Relaxed structures: GeSi5N8

The amount of Ga in GeSi5N8 was varied, by putting it in place of one Si atom (site 4 of 5) in cells of 28 and 14 atoms. In each cell the atoms and the lattice relaxed.

Ga substituting for Si (site 4 of 5) in GeSi5N8 (Pm), 10% Ga, spin-polarized, relaxed in r2SCAN:
28
Lattice="5.9076 0 0 0 -3.8211 -6.7122 -2.9538 7.7304 -0.0076" pbc="T T T"
N 0 1.493 -6.495
N 2.954 1.519 -6.498
Si -1.481 1.453 -5.532
Si 1.481 1.453 -5.532
Ge 1.492 -1.6 -5.18
Ge 4.415 -1.6 -5.18
N 0 -2.51 -4.68
N 2.954 -2.52 -4.683
N 1.5 0.085 -4.461
N 4.408 0.085 -4.461
N -1.478 2.846 -4.471
N 1.478 2.846 -4.471
Si 0 3.662 -3.994
Si 2.954 3.652 -3.975
Si 1.478 0.216 -2.727
Si 4.429 0.216 -2.727
N 0 0.944 -2.299
N 0 3.986 -2.308
N 2.954 1.032 -2.232
N 2.954 3.882 -2.237
N -1.476 6.348 -1.998
N 1.476 6.348 -1.998
Si 0 5.526 -1.536
Si 2.954 5.508 -1.534
Si 2.954 2.446 -1.195
Ga 0 2.466 -1.203
N 1.569 2.475 -0.237
N 4.339 2.475 -0.237

Ga substituting for Si (site 4 of 5) in GeSi5N8 (Pm), 10% Ga, spin-polarized, relaxed in PBEsol:
28
Lattice="5.9166 0 0 0 -3.8256 -6.7245 -2.9583 7.7458 -0.0111" pbc="T T T"
N 0 1.496 -6.519
N 2.958 1.522 -6.523
Si -1.483 1.451 -5.556
Si 1.483 1.451 -5.556
Ge 1.494 -1.61 -5.18
Ge 4.422 -1.61 -5.18
N 0 -2.522 -4.679
N 2.958 -2.535 -4.687
N 1.503 0.086 -4.47
N 4.414 0.086 -4.47
N -1.481 2.841 -4.483
N 1.481 2.841 -4.483
Si 2.958 3.646 -3.979
Si 0 3.655 -3.993
Si 1.481 0.229 -2.731
Si 4.436 0.229 -2.731
N 0 0.966 -2.305
N 0 3.993 -2.314
N 2.958 1.047 -2.236
N 2.958 3.891 -2.242
N -1.478 6.37 -2.011
N 1.478 6.37 -2.011
Si 0 5.535 -1.557
Si 2.958 5.522 -1.554
Ga 0 2.487 -1.201
Si 2.958 2.465 -1.193
N 1.569 2.491 -0.228
N 4.348 2.491 -0.228

Ga substituting for Si (site 4 of 5) in GeSi5N8 (Pm), 20% Ga, spin-polarized, relaxed in r2SCAN:
14
Lattice="2.9694 0 0 0 3.8715 6.7321 0 -7.8463 0.0153" pbc="T T T"
N 0 -2.48 0.225
Si 1.485 -2.502 1.203
Ge 1.485 -5.57 1.622
N 0 -6.526 2.023
N 1.485 -1.073 2.23
N 1.485 -3.873 2.29
Si 0 -0.247 2.719
Si 1.485 -3.782 4.037
N 0 0.077 4.409
N 0 -3.035 4.479
N 1.485 2.462 4.744
Si 0 1.623 5.19
Ga 0 -1.457 5.485
N 1.485 -1.44 6.577

Ga substituting for Si (site 4 of 5) in GeSi5N8 (Pm), 20% Ga, spin-polarized, relaxed in PBEsol (doubtful):
14
Lattice="2.9701 0 0 0 3.8468 6.7599 0 -7.8282 0.0338" pbc="T T T"
N 0 -2.46 0.229
Si 1.485 -2.525 1.203
Ge 1.485 -5.588 1.601
N 0 -6.528 2.062
N 1.485 -3.885 2.313
N 1.485 -1.1 2.251
Si 0 -0.271 2.738
Si 1.485 -3.777 4.061
N 0 0.058 4.435
N 0 -3.021 4.493
N 1.485 2.454 4.775
Si 0 1.609 5.218
Ga 0 -1.462 5.554
N 1.485 -1.375 6.622
